Relaxed structures: Ga4AlAsSb4

The amount of Ge in Ga4AlAsSb4 was varied, by putting it in place of one Ga atom (site 4 of 4) in cells of 30 and 10 atoms. In each cell the atoms and the lattice relaxed.

Ga4AlAsSb4 (R3m), relaxed in HSE06:
{"group": "R3m", "cell": {"a": 4.286, "c": 52.482}, "sites": [["Al", "3a", 0, 0, 0.5987], ["As", "3a", 0, 0, 0.8497], ["Ga", "3a", 0, 0, 0.0003], ["Ga", "3a", 0, 0, 0.197], ["Ga", "3a", 0, 0, 0.4015], ["Ga", "3a", 0, 0, 0.8027], ["Sb", "3a", 0, 0, 0.0508], ["Sb", "3a", 0, 0, 0.2478], ["Sb", "3a", 0, 0, 0.452], ["Sb", "3a", 0, 0, 0.6495]]}

Ge substituting for Ga (site 4 of 4) in Ga4AlAsSb4 (R3m), 8.33% Ge, relaxed in r2SCAN:
30
Lattice="-6.4494 -3.7235 0.0002 6.4484 -3.7218 -0.0001 2.1494 1.241 17.5045" pbc="T T T"
Sb -2.185 -3.704 2.653
Sb 2.184 -3.702 2.653
Sb -0.001 -0.039 2.653
Ge 0 -4.963 3.592
Ga -2.149 -1.241 3.624
Ga 2.15 -1.24 3.624
Sb -0.001 -4.964 6.295
Sb -2.15 -1.241 6.262
Sb 2.149 -1.241 6.262
Ga -4.288 -2.49 7.179
Ga -0.001 -2.468 7.179
Ga 4.287 -2.488 7.179
As 2.147 -6.205 9.629
As -0.002 -2.483 9.629
As 4.302 -2.48 9.629
Ga -2.15 -3.723 10.315
Ga 2.149 -3.723 10.314
Ga 0 0 10.315
Sb -2.149 -3.724 12.996
Sb 2.148 -3.723 12.993
Sb 6.448 -3.721 12.995
Al 0 -4.963 13.907
Al 4.297 -4.962 13.904
Al 2.149 -1.242 13.904
Sb -0.003 -4.965 16.595
Sb -2.148 -1.243 16.593
Sb 2.149 -1.238 16.593
Ga 2.149 -6.199 17.494
Ga 0.004 -2.485 17.494
Ga 4.294 -2.484 17.495

Ge substituting for Ga (site 4 of 4) in Ga4AlAsSb4 (R3m), 8.33% Ge, relaxed in PBEsol:
30
Lattice="-6.4277 -3.7111 0.0005 6.4262 -3.7084 -0.0003 2.1416 1.2364 17.4543" pbc="T T T"
Sb -2.175 -3.693 2.644
Sb 2.174 -3.691 2.644
Sb -0.001 -0.036 2.643
Ge 0 -4.946 3.583
Ga -2.142 -1.238 3.617
Ga 2.142 -1.235 3.617
Sb -2.144 -1.237 6.246
Sb 2.141 -1.237 6.246
Sb -0.003 -4.947 6.274
Ga -4.275 -2.481 7.158
Ga -0.002 -2.46 7.158
Ga 4.272 -2.479 7.158
As 2.137 -6.182 9.605
As -0.002 -2.477 9.605
As 4.288 -2.47 9.605
Ga -2.144 -3.71 10.283
Ga 2.142 -3.709 10.283
Ga 0 -0.001 10.283
Sb -2.143 -3.711 12.954
Sb 2.14 -3.71 12.953
Sb -0.001 0 12.953
Al -0.001 -4.946 13.87
Al -2.143 -1.237 13.868
Al 2.142 -1.237 13.868
Sb -0.007 -4.95 16.548
Sb -2.14 -1.24 16.547
Sb 2.141 -1.232 16.547
Ga 2.14 -6.175 17.443
Ga 0.006 -2.478 17.443
Ga 4.276 -2.477 17.444

Ge substituting for Ga (site 4 of 4) in Ga4AlAsSb4 (R3m), 8.33% Ge, relaxed in HSE06:
30
Lattice="-6.4522 -3.7252 0.0001 6.4515 -3.724 -0.0001 2.1504 1.2416 17.5239" pbc="T T T"
Sb -2.183 -3.707 2.654
Sb 2.182 -3.706 2.654
Sb 0 -0.037 2.654
Ge 0 -4.966 3.59
Ga -2.15 -1.242 3.625
Ga 2.151 -1.241 3.625
Sb -0.001 -4.966 6.293
Sb -2.151 -1.242 6.265
Sb 2.15 -1.242 6.265
Ga -4.291 -2.49 7.185
Ga -0.001 -2.47 7.184
Ga 4.29 -2.489 7.185
As -4.303 -2.484 9.642
As -0.002 -2.485 9.642
As 4.304 -2.481 9.642
Ga -2.15 -3.725 10.334
Ga 2.15 -3.725 10.333
Ga 0 0.001 10.334
Sb -2.15 -3.725 13.017
Sb 2.149 -3.725 13.014
Sb 6.451 -3.723 13.017
Al 0.001 -4.965 13.927
Al 4.3 -4.965 13.924
Al 2.151 -1.243 13.924
Sb -0.003 -4.968 16.611
Sb -2.149 -1.243 16.608
Sb 2.15 -1.239 16.608
Ga 2.15 -6.202 17.511
Ga 0.004 -2.486 17.511
Ga 4.296 -2.486 17.511

Ge substituting for Ga (site 4 of 4) in Ga4AlAsSb4 (R3m), 25% Ge, relaxed in r2SCAN:
10
Lattice="2.1791 3.7743 0 -2.1791 3.7743 0 0 -2.5162 17.307" pbc="T T T"
Sb 0 0 2.661
Ge 0 2.516 3.555
Sb 0 2.516 6.224
Ga 0 5.032 7.093
As 0 5.032 9.536
Ga 0 0 10.159
Sb 0 0 12.852
Al 0 2.516 13.727
Sb 0 2.516 16.425
Ga 0 5.032 17.286

Ge substituting for Ga (site 4 of 4) in Ga4AlAsSb4 (R3m), 25% Ge, relaxed in PBEsol:
10
Lattice="2.1706 3.7595 0 -2.1706 3.7595 0 0 -2.5064 17.247" pbc="T T T"
Sb 0 0 2.647
Ge 0 2.506 3.546
Sb 0 2.506 6.207
Ga 0 5.013 7.067
As 0 5.013 9.508
Ga 0 0 10.121
Sb 0 0 12.803
Al 0 2.506 13.682
Sb 0 2.506 16.368
Ga 0 5.013 17.221

Ge substituting for Ga (site 4 of 4) in Ga4AlAsSb4 (R3m), 25% Ge, relaxed in HSE06:
10
Lattice="2.1811 3.7779 0 -2.1811 3.7779 0 0 -2.5186 17.2952" pbc="T T T"
Sb 0 0 2.668
Ge 0 2.519 3.545
Sb 0 2.519 6.207
Ga 0 5.037 7.081
As 0 5.037 9.53
Ga 0 0 10.153
Sb 0 0 12.85
Al 0 2.519 13.721
Sb 0 2.519 16.416
Ga 0 5.037 17.277
